Relaxed structures: Ti3Rh2NiGaAl2

The amount of Nb in Ti3Rh2NiGaAl2 was varied, by putting it in place of one Ti atom (site 1 of 2) in cells of 27 and 18 atoms. In each cell the atoms and the lattice relaxed.

Ti3Rh2NiGaAl2 (Amm2), relaxed in HSE06:
{"group": "Amm2", "cell": {"a": 3.013, "b": 12.183, "c": 7.089}, "sites": [["Al", "4e", 0.5, 0.1305, 0.7414], ["Ga", "2b", 0.5, 0, 0.3399], ["Ni", "2a", 0, 0, 0.6063], ["Rh", "4e", 0.5, 0.1691, 0.1052], ["Ti", "2a", 0, 0, 0.0042], ["Ti", "4d", 0, 0.1944, 0.4127]]}

Nb substituting for Ti (site 1 of 2) in Ti3Rh2NiGaAl2 (Amm2), 11.1% Nb, relaxed in r2SCAN:
{"group": "Amm2", "cell": {"a": 9.025, "b": 12.298, "c": 7.107}, "sites": [["Al", "4e", 0.5, 0.1301, 0.743], ["Al", "8f", 0.1686, 0.1324, 0.743], ["Ga", "2b", 0.5, 0, 0.3385], ["Ga", "4c", 0.1647, 0, 0.3367], ["Nb", "2a", 0, 0, 0.9902], ["Ni", "2a", 0, 0, 0.6084], ["Ni", "4c", 0.3302, 0, 0.6044], ["Rh", "4e", 0.5, 0.1701, 0.1069], ["Rh", "8f", 0.1676, 0.1719, 0.1083], ["Ti", "4c", 0.3319, 0, 0.0018], ["Ti", "4d", 0, 0.1927, 0.4126], ["Ti", "8f", 0.334, 0.1921, 0.4134]]}

Nb substituting for Ti (site 1 of 2) in Ti3Rh2NiGaAl2 (Amm2), 11.1% Nb, relaxed in PBEsol:
{"group": "Amm2", "cell": {"a": 8.928, "b": 12.28, "c": 7.087}, "sites": [["Al", "4e", 0.5, 0.1316, 0.2557], ["Al", "8f", 0.1687, 0.1332, 0.2561], ["Ga", "2b", 0.5, 0, 0.6648], ["Ga", "4c", 0.1652, 0, 0.6649], ["Nb", "2a", 0, 0, 0.0097], ["Ni", "2a", 0, 0, 0.3915], ["Ni", "4c", 0.3317, 0, 0.3954], ["Rh", "4e", 0.5, 0.1703, 0.8928], ["Rh", "8f", 0.1675, 0.1719, 0.8915], ["Ti", "4c", 0.3321, 0, 0], ["Ti", "4d", 0, 0.1916, 0.5869], ["Ti", "8f", 0.334, 0.1912, 0.5863]]}

Nb substituting for Ti (site 1 of 2) in Ti3Rh2NiGaAl2 (Amm2), 11.1% Nb, relaxed in HSE06:
{"group": "Amm2", "cell": {"a": 8.997, "b": 12.27, "c": 7.095}, "sites": [["Al", "4e", 0.5, 0.1284, 0.7415], ["Al", "8f", 0.1679, 0.1323, 0.7429], ["Ga", "2b", 0.5, 0, 0.3421], ["Ga", "4c", 0.1632, 0, 0.336], ["Nb", "2a", 0, 0, 0.9862], ["Ni", "2a", 0, 0, 0.608], ["Ni", "4c", 0.3269, 0, 0.605], ["Rh", "4e", 0.5, 0.1692, 0.1066], ["Rh", "8f", 0.1676, 0.1722, 0.109], ["Ti", "4c", 0.3299, 0, 0.005], ["Ti", "4d", 0, 0.1942, 0.4118], ["Ti", "8f", 0.3338, 0.1936, 0.4128]]}

Nb substituting for Ti (site 1 of 2) in Ti3Rh2NiGaAl2 (Amm2), 16.7% Nb, relaxed in r2SCAN:
{"group": "Imm2", "cell": {"a": 6.003, "b": 12.341, "c": 7.111}, "sites": [["Al", "8e", 0.2474, 0.3682, 0.2432], ["Ga", "4c", 0.2493, 0, 0.3368], ["Nb", "2a", 0, 0, 0.9944], ["Ni", "2a", 0, 0, 0.6086], ["Ni", "2b", 0, 0.5, 0.104], ["Rh", "8e", 0.2485, 0.3276, 0.6087], ["Ti", "2b", 0, 0.5, 0.497], ["Ti", "4d", 0, 0.1918, 0.4138], ["Ti", "4d", 0, 0.3081, 0.9128]]}

Nb substituting for Ti (site 1 of 2) in Ti3Rh2NiGaAl2 (Amm2), 16.7% Nb, relaxed in PBEsol:
{"group": "Imm2", "cell": {"a": 5.945, "b": 12.315, "c": 7.085}, "sites": [["Al", "8e", 0.2476, 0.3672, 0.2441], ["Ga", "4c", 0.2495, 0, 0.3348], ["Nb", "2a", 0, 0, 0.9933], ["Ni", "2a", 0, 0, 0.6083], ["Ni", "2b", 0, 0.5, 0.1044], ["Rh", "8e", 0.2484, 0.3276, 0.6088], ["Ti", "2b", 0, 0.5, 0.4964], ["Ti", "4d", 0, 0.1909, 0.4138], ["Ti", "4d", 0, 0.3089, 0.9132]]}

Nb substituting for Ti (site 1 of 2) in Ti3Rh2NiGaAl2 (Amm2), 16.7% Nb, relaxed in HSE06:
{"group": "Imm2", "cell": {"a": 5.986, "b": 12.311, "c": 7.096}, "sites": [["Al", "8e", 0.2479, 0.369, 0.7578], ["Ga", "4c", 0.2493, 0, 0.6622], ["Nb", "2a", 0, 0, 0.0035], ["Ni", "2a", 0, 0, 0.3909], ["Ni", "2b", 0, 0.5, 0.8953], ["Rh", "8e", 0.2486, 0.3275, 0.3912], ["Ti", "2b", 0, 0.5, 0.5021], ["Ti", "4d", 0, 0.1936, 0.5871], ["Ti", "4d", 0, 0.3067, 0.0878]]}
